Relaxed structures: ZrPtAl

A uniaxial stress strained ZrPtAl along [1-100]. Positive strain is tensile. The atoms and the rest of the lattice relaxed, so that the only stress is the imposed one.

ZrPtAl (P-62m), unstable to distortion according to a learned potential, relaxed in r2SCAN:
{"group": "P-62m", "cell": {"a": 6.828, "c": 3.953}, "sites": [["Al", "3g", 0, 0.7519, 0.5], ["Pt", "1a", 0, 0, 0], ["Pt", "2d", "1/3", "2/3", 0.5], ["Zr", "3f", 0, 0.4139, 0]]}

ZrPtAl (P-62m), unstable to distortion according to a learned potential, relaxed in PBEsol:
{"group": "P-62m", "cell": {"a": 6.844, "c": 3.87}, "sites": [["Al", "3g", 0, 0.7498, 0.5], ["Pt", "1a", 0, 0, 0], ["Pt", "2d", "1/3", "2/3", 0.5], ["Zr", "3f", 0, 0.4118, 0]]}

ZrPtAl (P-62m), -1% uniaxial strain along [1-100], relaxed in r2SCAN:
{"group": "Amm2", "cell": {"a": 3.995, "b": 11.706, "c": 6.81}, "sites": [["Al", "2b", 0.5, 0, 0.2473], ["Al", "4e", 0.5, 0.1238, 0.876], ["Pt", "2a", 0, 0, 0.9996], ["Pt", "4e", 0.5, 0.1665, 0.5002], ["Zr", "2a", 0, 0, 0.5851], ["Zr", "4d", 0, 0.2075, 0.2078]]}

ZrPtAl (P-62m), -1% uniaxial strain along [1-100], relaxed in PBEsol:
{"group": "Amm2", "cell": {"a": 3.913, "b": 11.733, "c": 6.822}, "sites": [["Al", "2b", 0.5, 0, 0.2491], ["Al", "4e", 0.5, 0.1246, 0.8751], ["Pt", "2a", 0, 0, 0.9996], ["Pt", "4e", 0.5, 0.1666, 0.5002], ["Zr", "2a", 0, 0, 0.5867], ["Zr", "4d", 0, 0.2068, 0.207]]}

ZrPtAl (P-62m), -2% uniaxial strain along [1-100], relaxed in r2SCAN:
{"group": "Amm2", "cell": {"a": 4.03, "b": 11.587, "c": 6.803}, "sites": [["Al", "2b", 0.5, 0, 0.2463], ["Al", "4e", 0.5, 0.1237, 0.8761], ["Pt", "2a", 0, 0, 0.9989], ["Pt", "4e", 0.5, 0.1662, 0.5005], ["Zr", "2a", 0, 0, 0.5844], ["Zr", "4d", 0, 0.208, 0.2086]]}

ZrPtAl (P-62m), -2% uniaxial strain along [1-100], relaxed in PBEsol:
{"group": "Amm2", "cell": {"a": 3.96, "b": 11.615, "c": 6.796}, "sites": [["Al", "2b", 0.5, 0, 0.2479], ["Al", "4e", 0.5, 0.1242, 0.8754], ["Pt", "2a", 0, 0, 0.9992], ["Pt", "4e", 0.5, 0.1665, 0.5004], ["Zr", "2a", 0, 0, 0.5852], ["Zr", "4d", 0, 0.2076, 0.208]]}

ZrPtAl (P-62m), -3% uniaxial strain along [1-100], relaxed in r2SCAN:
{"group": "Amm2", "cell": {"a": 4.061, "b": 11.469, "c": 6.805}, "sites": [["Al", "2b", 0.5, 0, 0.2452], ["Al", "4e", 0.5, 0.1238, 0.8762], ["Pt", "2a", 0, 0, 0.998], ["Pt", "4e", 0.5, 0.1656, 0.501], ["Zr", "2a", 0, 0, 0.5841], ["Zr", "4d", 0, 0.2082, 0.2093]]}

ZrPtAl (P-62m), -3% uniaxial strain along [1-100], relaxed in PBEsol:
{"group": "Amm2", "cell": {"a": 3.998, "b": 11.496, "c": 6.786}, "sites": [["Al", "2b", 0.5, 0, 0.2467], ["Al", "4e", 0.5, 0.124, 0.8755], ["Pt", "2a", 0, 0, 0.9985], ["Pt", "4e", 0.5, 0.1661, 0.5008], ["Zr", "2a", 0, 0, 0.5842], ["Zr", "4d", 0, 0.2081, 0.209]]}

ZrPtAl (P-62m), -3% uniaxial strain along [1-100], other dimensions held, relaxed in r2SCAN:
{"group": "Amm2", "cell": {"a": 3.955, "b": 11.469, "c": 6.827}, "sites": [["Al", "2b", 0.5, 0, 0.2457], ["Al", "4e", 0.5, 0.1236, 0.8756], ["Pt", "2a", 0, 0, 0.9982], ["Pt", "4e", 0.5, 0.1661, 0.5007], ["Zr", "2a", 0, 0, 0.5852], ["Zr", "4d", 0, 0.2078, 0.2091]]}

ZrPtAl (P-62m), -3% uniaxial strain along [1-100], other dimensions held, relaxed in PBEsol:
{"group": "Amm2", "cell": {"a": 3.87, "b": 11.496, "c": 6.843}, "sites": [["Al", "2b", 0.5, 0, 0.2481], ["Al", "4e", 0.5, 0.1244, 0.8744], ["Pt", "2a", 0, 0, 0.9985], ["Pt", "4e", 0.5, 0.1664, 0.5008], ["Zr", "2a", 0, 0, 0.5872], ["Zr", "4d", 0, 0.207, 0.208]]}
